Crystal record: LaZnP (P63/mmc)

This crystal was built from LaPdP (P63/mmc) by replacing Pd by Zn.

Method
VASP relaxed the cell in PBEsol, with PBE PAW potentials (P, Zn, La), a 500 eV cutoff, Gaussian smearing of 0.1 eV. That geometry also served for the hybrid HSE06 (VASP). A copy was also relaxed with the machine-learned potential PET-OMAD-S.

Computing times, on virtual CPUs of a shared AMD EPYC server
Method | k-points | One run
PBEsol (VASP) | 9×9×4 | 2.5 min on 1 CPU
r2SCAN (VASP) | 9×9×4 | 3 min on 4 CPUs
HSE06 (VASP) | 8×8×4 | 7.4 min on 16 CPUs
PET-OMAD-S | n/a | under 1 s on 1 CPU
One run is the wall time to compute the 6-atom cell from scratch, at fixed geometry with those k-points, plus any analysis of its bands, orbitals and charges, which differs between methods. HSE06 (VASP) takes its exact exchange from every second k-point along each axis.

The formation energy's elemental references include orthorhombic P. HSE06 tends to make a metal's bands too wide and its moments too large, so a GGA is often nearer to measurement. The density of states is a broadened average over interpolated bands, and can be 20% or more from the value at the Fermi level itself.

Properties
Property | Method and value
Formation energy (eV/atom) | PBEsol gives −0.933, PET-OMAD-S gives −0.900
Volume per atom (Å³) | PBEsol gives 20.16, PET-OMAD-S gives 20.27
Bulk modulus (GPa) | PBEsol gives 91, PET-OMAD-S gives 84
Density of states at E_F (states/eV per atom) | PBEsol gives 0.25, HSE06 gives 0.16

It has no band gap in PBEsol. It has none in HSE06 either. With 13×13×6 k-points in place of 9×9×4, PBEsol gives a density of states at E_F of 0.31 states/eV per atom. PBEsol in the program GPAW has no result, as it didn't converge within the allowed steps. WC in the program GPAW has no result, as it didn't converge within the allowed steps.

Stability
At 0 K, PBEsol finds no imaginary vibration at the zone centre.

Structure
data_LaZnP
_symmetry_space_group_name_H-M 'P63/mmc'
_symmetry_Int_Tables_number 194
_cell_length_a 4.036
_cell_length_b 4.036
_cell_length_c 8.575
_cell_angle_alpha 90
_cell_angle_beta 90
_cell_angle_gamma 120
loop_
_atom_site_label
_atom_site_fract_x
_atom_site_fract_y
_atom_site_fract_z
P1 0.6667 0.3333 0.25
Zn1 0.3333 0.6667 0.25
La1 0 0 0